Monoclinic Na2K3Br5 from first principles

This crystal was built from Na2Tl3Br5 (C2/m) by replacing Tl by K.

Method
Our DFT code relaxed the cell in r2SCAN, with our DFT code's soft PAW datasets, plane waves to 500 eV, Gaussian smearing of 0.02 eV. That geometry also served for G0W0@r2SCAN (VASP). A copy was also relaxed with PBEsol (our DFT code).

Computing times, on virtual CPUs of a shared AMD EPYC server
Method | k-points | One run
r2SCAN (our DFT code) | 6×6×6 | 2.1 min on 1 CPU
PBEsol (our DFT code) | 6×6×6 | 89 s on 1 CPU
HSE06 (our DFT code) | 3×3×3 | 52 s on 1 CPU
HSE12s (our DFT code) | 3×3×3 | 56 s on 1 CPU
G0W0@r2SCAN (VASP) | 3×3×3 | not given
evGW0@r2SCAN (VASP) | 2×2×2 | not given
One run is the wall time to compute the 10-atom cell from scratch, at fixed geometry with those k-points, plus any analysis of its bands, orbitals and charges, which differs between methods.

The G0W0@r2SCAN gap is rough, as its basis and k-mesh aren't fully converged. The formation energy's elemental references include the Br2 molecule.

Structure
The crystal is monoclinic (C2/m). Its primitive cell in extended XYZ format, in Å:
10
Lattice="0 -4.4909 0 -7.4294 2.2454 -0.0721 -1.8461 2.2454 -9.6247" pbc="T T T"
Na -6.63 0 -3.966
Na -2.645 0 -5.731
Br -4.638 2.245 -4.848
Br -8.168 0 -6.598
Br -1.107 0 -3.099
Br -3.888 0 -8.531
Br -5.387 0 -1.166
K 0 0 0
K -3.205 -2.245 -2.001
K -6.07 2.245 -7.696

Properties
Property | Method and value
Band gap (eV) | r2SCAN gives 4.91, G0W0@r2SCAN gives 6.93, PBEsol gives 4.13
Formation energy (eV/atom) | r2SCAN gives −1.985, PBEsol gives −1.766
Volume per atom (Å³) | r2SCAN gives 32.05, PBEsol gives 31.35
Mean static permittivity | r2SCAN gives 6.0, PBEsol gives 6.4
Bulk modulus (GPa) | PBEsol gives 17
Harmonic-mean electron mass (m_e) | r2SCAN gives 0.368, PBEsol gives 0.348

In r2SCAN the gap is direct; the valence edge is mainly Br p; the conduction edge is mainly K s, Na s and Br s. The self-consistent evGW0@r2SCAN in the program VASP gives a band gap of 7.24 eV.

Stability
At 0 K, r2SCAN finds no imaginary vibration at the zone centre.